Relaxed structures: YSi2TaO8

One point defect at a time was put into YSi2TaO8: O vacancy (site 1 of 2); O vacancy (site 2 of 2); Si vacancy (site 1 of 2). The perfect cell has 36 atoms. Its lattice was held, and the atoms relaxed.

A neutral O vacancy (site 1 of 2) in YSi2TaO8 (I-4m2), 36-atom cell, relaxed in PBE (VASP):
35
Lattice="-6.7274 0 0 0 -6.7274 0 -3.3637 3.3637 8.9805" pbc="T T T"
O -4.524 0.055 0.326
O -2.204 0.055 0.326
O -4.678 -3.366 1.003
O -2.049 -3.366 1.003
Ta -6.727 -3.354 1.496
Si -3.364 0.028 1.487
O -6.727 -5.403 2.002
O -6.727 -1.286 1.971
O -3.364 -5.546 2.644
O -3.364 -1.148 2.623
Y -3.364 -3.344 2.966
Si -6.727 0.008 2.998
O -7.899 -3.313 3.373
O -5.556 -3.313 3.373
O -8.034 -0.012 4.014
O -5.421 -0.012 4.014
Si -6.727 -3.329 4.513
Ta -3.364 0.002 4.488
O -3.364 -4.682 4.969
O -3.364 -2.057 4.976
O -6.727 -4.548 5.608
O -6.727 -2.208 5.739
Si -3.364 -3.374 5.979
Y -6.727 -0.002 6
O -8.919 -0.006 6.348
O -4.536 -0.006 6.348
O -8.785 -3.385 6.995
O -4.67 -3.385 6.995
Ta -6.727 -3.482 7.483
Si -3.364 -0.001 7.491
O -6.727 1.322 7.97
O -3.364 -1.171 8.629
O -3.364 1.173 8.629
Si -6.727 -0.15 8.906
Y -3.364 -3.359 8.979

A neutral O vacancy (site 2 of 2) in YSi2TaO8 (I-4m2), 36-atom cell, relaxed in PBE (VASP):
35
Lattice="-6.7274 0 0 0 -6.7274 0 -3.3637 3.3637 8.9805" pbc="T T T"
Si -3.363 -3.364 0.002
Y -6.731 0 0.041
O -4.439 0 0.351
O -4.68 -3.364 1
O -2.059 -3.364 1.015
Si -3.136 0 1.41
Ta -6.737 -3.364 1.493
O -6.734 -5.424 1.976
O -6.734 -1.303 1.976
O -3.327 -5.57 2.636
O -3.327 -1.158 2.636
Y -3.38 -3.364 2.997
Si -6.726 0 2.997
O -7.91 -3.364 3.335
O -5.578 -3.364 3.335
O -8.02 0 4.018
O -5.417 0 3.997
Ta -3.365 0 4.444
Si -6.747 -3.364 4.481
O -3.41 -4.664 4.989
O -3.41 -2.063 4.989
O -6.749 -4.531 5.628
O -6.749 -2.197 5.628
Si -3.417 -3.364 6.01
Y -6.723 0 5.987
O -8.917 0 6.348
O -4.537 0 6.335
O -8.832 -3.364 7.025
O -4.705 -3.364 7.085
Ta -6.773 -3.364 7.459
Si -3.371 0 7.476
O -6.7 -1.317 7.978
O -6.7 1.317 7.978
O -3.383 -1.171 8.631
O -3.383 1.171 8.631
